Crystal record: Hg8MgCdSe8Te2 (C2)

Hg8MgCdSe8Te2 was modelled from Hg4ZnSe4Te (Imm2; itself made from HgSe by substitution) by replacing Zn by Cd, then replacing 50% of the Cd by Mg in an ordered pattern.

Structure relaxed by r2SCAN in the program VASP. Also run on that structure: the hybrid HSE06 (VASP). Relaxed separately: PBEsol (VASP).

Computing times, on virtual CPUs of a shared Intel Xeon server
Method | k-points | One run
r2SCAN (VASP) | 3×3×3 | 3.6 min on 8 CPUs
PBEsol (VASP) | 3×3×3 | 5.1 min on 2 CPUs
HSE06 (VASP) | 2×2×2 | 7.8 min on 16 CPUs
HSEsol (VASP) | 2×2×2 | 6.4 min on 16 CPUs
One run is the wall time to compute the 20-atom cell from scratch, at fixed geometry with those k-points, plus any analysis of its bands, orbitals and charges, which differs between methods.

Spin-orbit coupling is left out of the properties listed below, though the crystal holds Hg and Te.

data_Hg8MgCdSe8Te2
_symmetry_space_group_name_H-M 'C2'
_symmetry_Int_Tables_number 5
_cell_length_a 6.269
_cell_length_b 31.03
_cell_length_c 6.269
_cell_angle_alpha 90
_cell_angle_beta 90.1
_cell_angle_gamma 90
loop_
_atom_site_label
_atom_site_fract_x
_atom_site_fract_y
_atom_site_fract_z
Mg1 0 0.1917 0
Cd1 0 0.6956 0.5
Se1 0.2507 0.9516 0.2483
Se2 0.2514 0.3536 0.2515
Se3 0.2475 0.1478 0.2472
Se4 0.2504 0.0495 0.7492
Te1 0.2433 0.2483 0.7567
Hg1 0 0.0008 0
Hg2 0 0.5002 0.5
Hg3 0 0.4017 0
Hg4 0 0.9035 0.5
Hg5 0 0.3042 0.5
Hg6 0 0.8042 0
Hg7 0 0.0984 0.5
Hg8 0 0.5981 0

Mg has 2 Se at 2.58 and 2 Te at 2.78 Å; Cd has 2 Se at 2.68 and 2 Te at 2.80 Å.

Method | Band gap (eV) | Formation energy (eV/atom) | Volume per atom (Å³)
r2SCAN | 0.00 | −0.368 | 30.49
HSE06 | 0.21 | n/a | n/a
PBEsol | 0.00 | −0.292 | 29.82

It has no band gap in r2SCAN. SOGGA11 in the program VASP disagrees on the volume per atom, giving 33.33 Å³.

At 0 K, the machine-learned potential PET-MAD-S 1.6+D3(BJ) finds no imaginary vibration in a supercell of 80 atoms.